Computed properties of MoWTe4 (P-6m2)

MoWTe4 was modelled from MoTe2 (P63/mmc) by making a 1 + 1 superlattice of Mo and W (0001) planes.

Method
Structure relaxed by rVV10 in our DFT code. Also run on that structure: the hybrid PBEsol0 (PySCF). Relaxed separately: r2SCAN+rVV10 (our DFT code).

Computing times, on virtual CPUs of a shared Intel Xeon (Granite Rapids) server
Method | k-points | One run
rVV10 (our DFT code) | 8×8×2 | 40 s on 1 CPU
r2SCAN+rVV10 (our DFT code) | 8×8×2 | 29 s on 1 CPU
PBEsol0 (PySCF) | 5×5×1 | not given
One run is the wall time to compute the 6-atom cell from scratch, at fixed geometry with those k-points, plus any analysis of its bands, orbitals and charges, which differs between methods.

The PBEsol0 k-mesh misses a band edge, which was reached by a step of 0.42 eV along the rVV10 bands. Spin-orbit coupling is left out of the properties listed below, though the crystal holds Te and W. In rVV10, the conduction edge lies off the points of symmetry and was only roughly located, which at times puts the electron mass 10% or more off. The geometry comes from the rVV10 functional, which tends to make lattice constants too large, by up to about 3%. A review of the runs doubts the band gap from PBEsol0 (PySCF), as the step to a band edge, which was taken from another method's bands, may not hold here.

Structure
data_MoWTe4
_symmetry_space_group_name_H-M 'P-6m2'
_symmetry_Int_Tables_number 187
_cell_length_a 3.598
_cell_length_b 3.598
_cell_length_c 14.24
_cell_angle_alpha 90
_cell_angle_beta 90
_cell_angle_gamma 120
loop_
_atom_site_label
_atom_site_fract_x
_atom_site_fract_y
_atom_site_fract_z
W1 0.3333 0.6667 0
Mo1 0.6667 0.3333 0.5
Te1 0.3333 0.6667 0.3719
Te2 0.6667 0.3333 0.1285

Properties
Band gap (eV): rVV10 gives 0.73, PBEsol0 gives 1.98, r2SCAN+rVV10 gives 0.92
Formation energy (eV/atom): rVV10 gives −0.076, r2SCAN+rVV10 gives −0.195
Volume per atom (Å³): rVV10 gives 26.60, r2SCAN+rVV10 gives 25.69
Bulk modulus (GPa): rVV10 gives 41, r2SCAN+rVV10 gives 40
Harmonic-mean electron mass (m_e): rVV10 gives 0.503, r2SCAN+rVV10 gives 0.478

In rVV10 the gap is indirect; the valence edge is mainly W d and Mo d; the conduction edge is mainly Mo d and W d. LDA in the program GPAW disagrees on the volume per atom, giving 23.79 Å³.

Stability
At 0 K, rVV10 finds no imaginary vibration at the zone centre.